Crystal record: LaLu7Si8O28 (P1)

LaLu7Si8O28 was modelled from Lu2Si2O7 (P43212) by replacing 12.5% of the Lu by La in an ordered pattern.

Method
Structure relaxed by r2SCAN in our DFT code. Also run on that structure: the hybrid HSE06 (VASP).

Computing times, on virtual CPUs of a shared AMD EPYC server
Method | k-points | One run
r2SCAN (our DFT code) | 3×3×2 | 2.3 min on 2 CPUs
HSE06 (VASP) | 2×2×1 | not given
One run is the wall time to compute the 44-atom cell from scratch, at fixed geometry with those k-points, plus any analysis of its bands, orbitals and charges, which differs between methods.

Structure
The crystal is triclinic (P1). Its primitive cell in POSCAR format:
LaLu7Si8O28
1.0
6.6164 0.0062 0.0314
0.0062 6.5973 -0.0068
0.0574 -0.0124 12.0325
O Si La Lu
28 8 1 7
Direct
0.3377 0.0497 0.0742
0.664 0.9448 0.5719
0.5586 0.1656 0.3261
0.4451 0.8331 0.8244
0.9461 0.6645 0.4266
0.0478 0.3386 0.9129
0.164 0.5538 0.6739
0.8347 0.4624 0.188
0.9653 0.0625 0.1254
0.0262 0.9299 0.6233
0.5712 0.5278 0.3818
0.4298 0.4722 0.88
0.9341 0.0251 0.3727
0.0675 0.9751 0.8685
0.527 0.5703 0.628
0.4907 0.4274 0.1278
0.1368 0.7131 0.0374
0.8623 0.3035 0.5492
0.1989 0.3622 0.3116
0.8012 0.6398 0.7984
0.3046 0.8588 0.4473
0.6958 0.138 0.9504
0.3603 0.195 0.7043
0.6296 0.8091 0.2028
0.1764 0.8044 0.2451
0.8042 0.1775 0.7474
0.33 0.3037 0.5064
0.6849 0.6845 0.0017
0.1508 0.9047 0.12
0.8447 0.0951 0.6205
0.4082 0.3448 0.3786
0.5963 0.653 0.8742
0.0981 0.8424 0.3753
0.8983 0.1531 0.8726
0.3497 0.4013 0.6309
0.6582 0.6036 0.1307
0.1528 0.3887 0.1151
0.8498 0.6228 0.616
0.8761 0.3498 0.3686
0.1224 0.6516 0.8596
0.6278 0.8511 0.3842
0.3751 0.1459 0.8824
0.35 0.8784 0.6307
0.6467 0.1213 0.1332

Properties
Property | r2SCAN | HSE06
Band gap (eV) | 5.71 | 6.85
Formation energy (eV/atom) | −3.462 | n/a
Volume per atom (Å³) | 11.94 | n/a
Mean static permittivity | 9.9 | n/a

In r2SCAN the gap is nearly direct; the valence edge is mainly O p.

Stability
At 0 K, r2SCAN finds no imaginary vibration at the zone centre. Its r2SCAN energy of mixing from Lu2Si2O7 and La2Si2O7 in the P43212 structure is +11 meV/atom.